Relaxed structures: TaCrP

One point defect at a time was put into TaCrP: Cr vacancy; O interstitial. The perfect cell has 27 atoms. Its lattice was held, and the atoms relaxed.

TaCrP (P31m), spin-polarized, relaxed in r2SCAN:
{"group": "P31m", "cell": {"a": 6.423, "c": 3.31}, "sites": [["Cr", "3c", 0, 0.7496, 0.5002], ["P", "1a", 0, 0, 0.0003], ["P", "2b", "1/3", "2/3", 0.4999], ["Ta", "3c", 0, 0.4042, 0.9998]]}

TaCrP (P31m), spin-polarized, relaxed in PBEsol:
{"group": "P31m", "cell": {"a": 6.35, "c": 3.346}, "sites": [["Cr", "3c", 0, 0.7522, 0.5], ["P", "1a", 0, 0, 0.0002], ["P", "2b", "1/3", "2/3", 0.5], ["Ta", "3c", 0, 0.4067, 0.9999]]}

A neutral Cr vacancy in TaCrP (P31m), 27-atom cell, spin-polarized, relaxed in r2SCAN (doubtful):
26
Lattice="-3.2115 5.5625 3.3101 -3.2115 -5.5625 3.3101 6.423 0 3.3101" pbc="T T T"
Cr -1.594 0 1.681
Ta -1.277 -2.221 3.312
P 0.103 0 3.299
Ta 2.662 0 3.302
Ta -1.277 2.221 3.312
Cr -2.394 -4.169 4.881
Cr -1.601 0 4.923
Cr -2.394 4.169 4.881
P 0.015 -3.702 4.968
P -3.215 -1.858 4.952
P 3.202 -1.853 4.974
P -3.215 1.858 4.952
P 3.202 1.853 4.974
P 0.015 3.702 4.968
Cr 0.807 -1.364 5.054
Cr 0.807 1.364 5.054
Ta 1.905 -3.317 6.626
Ta -1.327 -2.279 6.614
Ta -3.782 0 6.631
Ta 2.571 0 6.621
Ta -1.327 2.279 6.614
Ta 1.905 3.317 6.626
P -0.144 0 6.698
Cr 0.8 -1.387 8.272
Cr 0.8 1.387 8.272
P -0.077 0 9.873

A neutral Cr vacancy in TaCrP (P31m), 27-atom cell, spin-polarized, relaxed in PBEsol:
26
Lattice="-3.175 5.4993 3.3464 -3.175 -5.4993 3.3464 6.3501 0 3.3464" pbc="T T T"
Cr -1.556 0 1.662
Ta -1.258 -2.198 3.343
P 0.107 0 3.327
Ta 2.637 0 3.333
Ta -1.258 2.198 3.343
Cr -2.366 -4.136 4.9
Cr -2.366 4.136 4.9
P 0.006 -3.644 5.025
P -3.166 -1.837 5.007
P 3.168 -1.82 5.033
Cr -1.57 0 5.001
P -3.166 1.837 5.007
P 3.168 1.82 5.033
P 0.006 3.644 5.025
Cr 0.789 -1.329 5.146
Cr 0.789 1.329 5.146
Ta 1.882 -3.267 6.699
Ta -1.329 -2.286 6.699
Ta -3.735 0 6.712
Ta 2.556 0 6.701
Ta -1.329 2.286 6.699
Ta 1.882 3.267 6.699
P -0.173 0 6.8
Cr 0.795 -1.375 8.353
Cr 0.795 1.375 8.353
P -0.084 0 9.95

A neutral O interstitial in TaCrP (P31m), 27-atom cell, spin-polarized, relaxed in PBEsol:
28
Lattice="-3.175 5.4993 3.3464 -3.175 -5.4993 3.3464 6.3501 0 3.3464" pbc="T T T"
Cr 0.773 1.325 1.883
Cr -1.618 -0.076 1.955
Ta -1.326 2.159 3.341
Ta -1.355 -2.343 3.357
P 0.046 -0.199 3.407
Ta 2.54 -0.06 3.383
O 4.561 -0.033 3.402
Cr -2.414 4.123 4.835
P -3.213 -1.883 5.019
Cr -1.596 -0.023 4.963
Cr 0.758 1.37 5.01
P -3.225 1.854 4.961
P -0.082 3.636 4.989
P -0.044 -3.662 5.055
P 3.092 -1.932 5.052
P 3.091 1.858 5.056
Cr 0.776 -1.438 5.156
P -0.019 -0.01 6.628
P -5.939 0.266 6.637
Ta 1.879 -3.399 6.746
Ta -1.359 -2.213 6.704
Ta -3.608 -0.002 6.676
Ta 2.568 -0.036 6.688
Ta -1.37 2.234 6.65
Ta 1.868 3.39 6.682
Cr 0.796 1.398 8.129
Cr -1.57 0.007 8.194
Cr 0.781 -1.382 8.355
